Relaxed structures: Hg2SeTe

In Hg2SeTe, one Se atom in 8 was replaced by Br or Sb. All runs used one cell of 32 atoms, in which the atoms and the lattice relaxed.

Br substituting for Se in Hg2SeTe (P-4m2), 1 in 8, relaxed in r2SCAN:
32
Lattice="0 9.1344 0 -9.1344 0 0 4.5672 4.5672 12.7038" pbc="T T T"
Hg -4.531 4.567 0.066
Hg -0.037 4.567 0.066
Te -6.851 4.567 1.7
Te -6.851 9.134 1.67
Te -2.284 9.134 1.674
Te -2.284 4.567 1.757
Hg -2.284 2.25 3.394
Hg -6.851 2.263 3.358
Hg -6.851 6.871 3.358
Hg -2.284 6.885 3.394
Se -4.583 2.295 4.864
Se 0.015 2.295 4.864
Se -4.583 6.839 4.864
Se 0.015 6.839 4.864
Hg -4.339 9.134 6.159
Hg -0.228 9.134 6.159
Hg -4.517 4.567 6.334
Hg -0.05 4.567 6.334
Se 2.284 4.567 7.746
Se -2.284 4.567 7.816
Se -2.284 9.134 7.868
Br 2.284 9.134 7.855
Hg -2.284 6.816 9.28
Hg -2.284 11.452 9.28
Hg 2.284 6.529 9.534
Hg 2.284 11.74 9.534
Te -4.527 6.878 11.023
Te -0.04 6.878 11.023
Te -4.527 11.391 11.023
Te -0.04 11.391 11.023
Hg -4.564 4.567 12.689
Hg -0.003 4.567 12.689

Br substituting for Se in Hg2SeTe (P-4m2), 1 in 8, relaxed in PBEsol:
32
Lattice="0 9.0463 0 -9.0409 0 0 4.5205 4.5231 12.5941" pbc="T T T"
Hg -4.49 4.523 0.063
Hg -0.031 4.523 0.063
Te -6.781 9.046 1.644
Te -6.781 4.523 1.689
Te -2.26 4.523 1.74
Te -2.26 9.046 1.661
Hg -6.781 2.236 3.324
Hg -6.781 6.81 3.324
Hg -2.26 2.231 3.362
Hg -2.26 6.816 3.362
Se -4.537 2.273 4.817
Se 0.016 2.273 4.817
Se -4.537 6.773 4.817
Se 0.016 6.773 4.817
Hg -4.303 9.046 6.122
Hg -0.218 9.046 6.122
Hg -4.476 4.523 6.277
Hg -0.044 4.523 6.277
Se -2.26 4.523 7.75
Se 2.26 4.523 7.683
Se -2.26 9.046 7.814
Br 2.26 9.046 7.794
Hg -2.26 6.747 9.211
Hg -2.26 11.346 9.211
Hg 2.26 6.5 9.429
Hg 2.26 11.592 9.429
Te -4.483 6.813 10.934
Te -0.038 6.813 10.934
Te -4.483 11.28 10.934
Te -0.038 11.28 10.934
Hg -4.525 4.523 12.576
Hg 0.005 4.523 12.576

Sb substituting for Se in Hg2SeTe (P-4m2), 1 in 8, relaxed in r2SCAN:
32
Lattice="0 9.0217 0 -9.0127 0 0 4.5063 4.5109 12.8656" pbc="T T T"
Hg -8.957 9.022 0.108
Hg -4.562 9.022 0.108
Te -2.253 4.511 1.59
Te -6.759 4.511 1.692
Te -2.253 9.022 1.733
Te -6.76 9.022 1.848
Hg -2.253 2.326 3.365
Hg -2.253 6.695 3.365
Hg -6.759 2.324 3.495
Hg -6.759 6.698 3.495
Se -4.462 2.294 4.902
Se -0.044 2.294 4.902
Se -4.462 6.728 4.902
Se -0.044 6.728 4.902
Hg -4.546 9.022 6.39
Hg 0.039 9.022 6.39
Hg -4.518 4.511 6.453
Hg 0.012 4.511 6.453
Se -2.253 4.511 7.935
Se -2.253 9.022 7.879
Se 2.253 4.511 7.963
Sb 2.253 9.022 7.956
Hg -2.253 6.803 9.396
Hg -2.253 11.24 9.396
Hg 2.253 6.767 9.48
Hg 2.253 11.277 9.48
Te -4.475 6.702 11.178
Te -0.032 6.702 11.178
Te -4.475 11.341 11.178
Te -0.032 11.341 11.178
Hg -4.465 9.022 12.781
Hg -0.042 9.022 12.781

Sb substituting for Se in Hg2SeTe (P-4m2), 1 in 8, relaxed in PBEsol:
32
Lattice="0 8.9405 0 -8.9317 0 0 4.4659 4.4703 12.7507" pbc="T T T"
Hg -8.884 8.941 0.096
Hg -4.513 8.941 0.096
Te -2.233 4.47 1.58
Te -6.699 4.47 1.68
Te -2.233 8.941 1.715
Te -6.699 8.941 1.817
Hg -2.233 2.301 3.337
Hg -2.233 6.64 3.337
Hg -6.699 2.291 3.454
Hg -6.699 6.649 3.454
Se -4.425 2.269 4.858
Se -0.041 2.269 4.858
Se -4.425 6.671 4.858
Se -0.041 6.671 4.858
Hg -4.486 8.941 6.33
Hg 0.02 8.941 6.33
Hg -4.482 4.47 6.391
Hg 0.016 4.47 6.391
Se -2.233 8.941 7.821
Se -2.233 4.47 7.861
Se 2.233 4.47 7.896
Sb 2.233 8.941 7.883
Hg -2.233 6.732 9.318
Hg -2.233 11.149 9.318
Hg 2.233 6.698 9.403
Hg 2.233 11.183 9.403
Te -4.436 6.646 11.079
Te -0.03 6.646 11.079
Te -4.436 11.235 11.079
Te -0.03 11.235 11.079
Hg -4.426 8.941 12.678
Hg -0.039 8.941 12.678
